Crystal record: NbWRh6 (P-3m1)

This crystal was derived from WIr3 (P63/mmc) by making a 2 + 2 superlattice of W and Nb (0001) planes, then replacing Ir by Rh.

We optimised the atoms and lattice with plane-wave PBEsol in VASP, keeping the symmetry. For comparison we relaxed it with the machine-learned potential PET-OMat-S.

Computing times, on virtual CPUs of a shared Intel Xeon server
Method | k-points | One run
PBEsol (VASP) | 7×7×4 | 85 s on 8 CPUs
r2SCAN (VASP) | 7×7×4 | 5 min on 8 CPUs
PET-OMat-S | n/a | under 1 s on 1 CPU
One run is the wall time to compute the 16-atom cell from scratch, at fixed geometry with those k-points, plus any analysis of its bands, orbitals and charges, which differs between methods.

The density of states is a broadened average over interpolated bands, and can be 20% or more from the value at the Fermi level itself.

The crystal is trigonal (P-3m1). Its primitive cell in fractional coordinates:
a, b, c = 5.452, 5.452, 8.718 Å; α, β, γ = 90°, 90°, 120°
Nb 0.6667 0.3333 0.1268
Nb 0.3333 0.6667 0.3732
W 0.6667 0.3333 0.623
W 0.3333 0.6667 0.877
Rh 0.1649 0.3299 0.1227
Rh 0.1658 0.3316 0.6272
Rh 0.8351 0.6701 0.3773
Rh 0.8342 0.6684 0.8728
Rh 0.8351 0.1649 0.3773
Rh 0.8342 0.1658 0.8728
Rh 0.1649 0.8351 0.1227
Rh 0.1658 0.8342 0.6272
Rh 0.6701 0.8351 0.1227
Rh 0.6684 0.8342 0.6272
Rh 0.3299 0.1649 0.3773
Rh 0.3316 0.1658 0.8728

Property | Method and value
Formation energy (eV/atom) | PBEsol gives −0.430, PET-OMat-S gives −0.407
Volume per atom (Å³) | PBEsol gives 14.03, PET-OMat-S gives 14.57
Bulk modulus (GPa) | PET-OMat-S gives 257
Density of states within 0.4 eV of E_F (states/eV per atom) | PBEsol gives 0.65

It has no band gap in PBEsol, and the states at the Fermi level are mainly Rh d.

At 0 K, PET-OMat-S finds no imaginary vibration in a supercell of 64 atoms.